SnSi3C2Ge2 (Amm2)

The starting structure is that of SiC (F-43m), with 1/2 of the C replaced by Ge and 1/4 of the Si replaced by Sn in one ordered arrangement.

Method
VASP relaxed the cell in PBEsol, with PBE PAW potentials (C, Si, Ge_d, Sn_d), a 520 eV cutoff, Gaussian smearing of 0.1 eV. A copy was also relaxed with the machine-learned potential PET-OMat-S.

Computing times, on virtual CPUs of a shared server
Method | k-points | One run
PBEsol (VASP) | 9×6×6 | not given
MS2 (GPAW) | 9×6×6 | 4.5 min on 4 CPUs
PET-OMat-S | n/a | under 1 s on 1 CPU
One run is the wall time to compute the 8-atom cell from scratch, at fixed geometry with those k-points, plus any analysis of its bands, orbitals and charges, which differs between methods.

A machine-learned potential finds that this structure, once disturbed, distorts and gains at least 63 meV per atom. The density of states is a broadened average over interpolated bands, and can be 20% or more from the value at the Fermi level itself. The formation energy's elemental references include diamond-cubic C.

Structure
{"space_group": "Amm2 (No. 38)", "abc_angstrom": [3.786, 6.394, 10.753], "angles": [90, 90, 90], "sites": [["C", "2b", 0.5, 0, 0.5024], ["C", "2b", 0.5, 0, 0.0056], ["Si", "4e", 0.5, 0.2538, 0.0992], ["Si", "2a", 0, 0, 0.9352], ["Ge", "4d", 0, 0.2942, 0.2302], ["Sn", "2a", 0, 0, 0.3979]]}

Properties
Method | Formation energy (eV/atom) | Volume per atom (Å³) | Density of states at E_F (states/eV per atom)
PBEsol | 0.369 | 16.27 | 0.22
PET-OMat-S | 0.409 | 16.89 | n/a

It has no band gap in PBEsol. The tight-binding model GFN1-xTB has no result, as it relaxes the crystal to another structure.

Stability
At 0 K, PET-OMat-S finds it unstable, with imaginary vibration at the zone centre (down to 36i cm⁻¹). In PBEsol it is unstable against its elements.